Relaxed structures: Hf2ZrTi2N5

The amount of C in Hf2ZrTi2N5 was varied, by putting it in place of one N atom (site 4 of 5) in cells of 20 and 10 atoms. In each cell the atoms and the lattice relaxed.

Hf2ZrTi2N5 (Imm2), relaxed in r2SCAN (VASP):
{"group": "Imm2", "cell": {"a": 3.138, "b": 4.44, "c": 15.681}, "sites": [["Hf", "2a", 0, 0, 0.8002], ["Hf", "2a", 0, 0, 0.999], ["N", "2b", 0, 0.5, 0.2034], ["N", "2b", 0, 0.5, 0.4001], ["N", "2b", 0, 0.5, 0.6012], ["N", "2b", 0, 0.5, 0.7999], ["N", "2b", 0, 0.5, 0.995], ["Ti", "2a", 0, 0, 0.2014], ["Ti", "2a", 0, 0, 0.3982], ["Zr", "2a", 0, 0, 0.6015]]}

C substituting for N (site 4 of 5) in Hf2ZrTi2N5 (Imm2), 10% C, relaxed in r2SCAN (VASP):
20
Lattice="3.1471 4.4553 0 3.1457 -4.4543 0 -1.5735 -2.2276 -7.8535" pbc="T T T"
N 1.573 -4.455 -7.793
Hf 1.578 -2.22 -7.835
N 1.573 0 -7.788
Hf 1.569 2.221 -7.835
N 0 -2.227 -6.297
N 3.146 -2.227 -6.291
Ti 3.082 -4.45 -6.226
Ti 3.21 -0.004 -6.226
C 1.573 -4.455 -4.712
Hf 1.573 -2.212 -4.712
N 1.573 0 -4.71
Hf 1.574 2.212 -4.712
Ti 3.082 -4.448 -3.196
N 3.146 -2.227 -3.186
Ti 3.21 -0.005 -3.196
N 3.147 2.228 -3.179
Zr 1.58 -2.227 -1.597
Zr 4.712 -2.227 -1.597
N 1.573 0 -1.577
N 4.72 0.001 -1.577

C substituting for N (site 4 of 5) in Hf2ZrTi2N5 (Imm2), 10% C, relaxed in PBE (VASP):
20
Lattice="3.1574 4.4702 0 3.1561 -4.4692 0 -1.5787 -2.2351 -7.8772" pbc="T T T"
Hf 1.583 -2.228 -7.861
Hf 1.574 2.228 -7.861
N 1.578 -4.469 -7.815
N 1.578 0 -7.811
N 0 -2.235 -6.315
N 3.156 -2.234 -6.308
Ti 3.094 -4.464 -6.247
Ti 3.219 -0.005 -6.247
C 1.578 -4.469 -4.726
Hf 1.578 -2.218 -4.727
N 1.578 0 -4.724
Hf 1.579 2.218 -4.727
Ti 3.095 -4.463 -3.203
N 3.156 -2.234 -3.191
Ti 3.217 -0.006 -3.203
N 3.157 2.235 -3.183
Zr 1.585 -2.233 -1.6
Zr 4.728 -2.236 -1.6
N 1.578 0 -1.591
N 4.735 0.001 -1.592

C substituting for N (site 4 of 5) in Hf2ZrTi2N5 (Imm2), 20% C, relaxed in r2SCAN (VASP):
10
Lattice="-3.1501 0 0 0 4.4736 0 1.5751 -2.2368 -7.8602" pbc="T T T"
N -1.575 0 -7.809
Hf -1.575 2.237 -7.837
N 0 2.237 -6.307
Ti 0 0 -6.217
C -1.575 0 -4.715
Hf -1.575 2.237 -4.713
Ti 0 0 -3.217
N 0 2.237 -3.178
N -1.575 0 -1.565
Zr -1.575 2.237 -1.603

C substituting for N (site 4 of 5) in Hf2ZrTi2N5 (Imm2), 20% C, relaxed in PBE (VASP):
10
Lattice="-3.1605 0 0 0 4.4873 0 1.5803 -2.2436 -7.8828" pbc="T T T"
Hf -1.58 2.244 -7.861
N -1.58 0 -7.831
N 0 2.244 -6.322
Ti 0 0 -6.237
C -1.58 0 -4.729
Hf -1.58 2.244 -4.727
Ti 0 0 -3.224
N 0 2.244 -3.183
N -1.58 0 -1.578
Zr -1.58 2.244 -1.606
